Orthorhombic LiAlNb2O6 from first principles

LiAlNb2O6 was modelled from LiAlTi2O6 (Pmm2; itself made from PbTiO3 by substitution) by replacing Ti by Nb.

Structure relaxed by r2SCAN in the program VASP. Relaxed separately: PBEsol (VASP) and the machine-learned potential MACE-MPA-0.

Computing times, on virtual CPUs of a shared Intel Xeon server
Method | k-points | One run
r2SCAN (VASP) | 9×4×7 | 5.2 min on 1 CPU
PBEsol (VASP) | 9×4×7 | 2 min on 1 CPU
HSE06 (VASP) | 5×2×4 | 3.2 min on 12 CPUs
MACE-MPA-0 | n/a | under 1 s on 1 CPU
One run is the wall time to compute the 10-atom cell from scratch, at fixed geometry with those k-points, plus any analysis of its bands, orbitals and charges, which differs between methods.

An atom moved by 0.9 Å as the cell relaxed, so its bonds may not be those that it was built with. The cell's proportions changed by 33% as it relaxed. A machine-learned potential finds that this structure, once disturbed, distorts and gains at least 118 meV per atom. The density of states is a broadened average over interpolated bands, and can be 20% or more from the value at the Fermi level itself.

Method | Formation energy (eV/atom) | Volume per atom (Å³) | Density of states at E_F (states/eV per atom)
r2SCAN | −2.624 | 11.53 | 0.32
PBEsol | −2.454 | 11.42 | 0.40
MACE-MPA-0 | −2.510 | 12.16 | n/a

It has no band gap in r2SCAN, and the states at the Fermi level are mainly Nb d and O p. Local-orbital WC in the program SIESTA has no result, as its relaxation didn't settle in 14 steps. MS2 in the program VASP has no result, as its relaxation didn't settle in 14 steps.

At 0 K, MACE-MPA-0 finds it unstable, with imaginary vibration at the zone centre (down to 145i cm⁻¹).

Orthorhombic, Pmm2 (No. 25), with a = 2.973 Å, b = 9.645 Å, c = 4.020 Å
Li 1a (0, 0, 0.168)
O 1c (1/2, 0, 0.557), 2g (0, 0.343, 0.543), 2h (1/2, 0.173, 0.084), 1d (1/2, 1/2, 0.082)
Al 1b (0, 1/2, 0.289)
Nb 2h (1/2, 0.201, 0.635)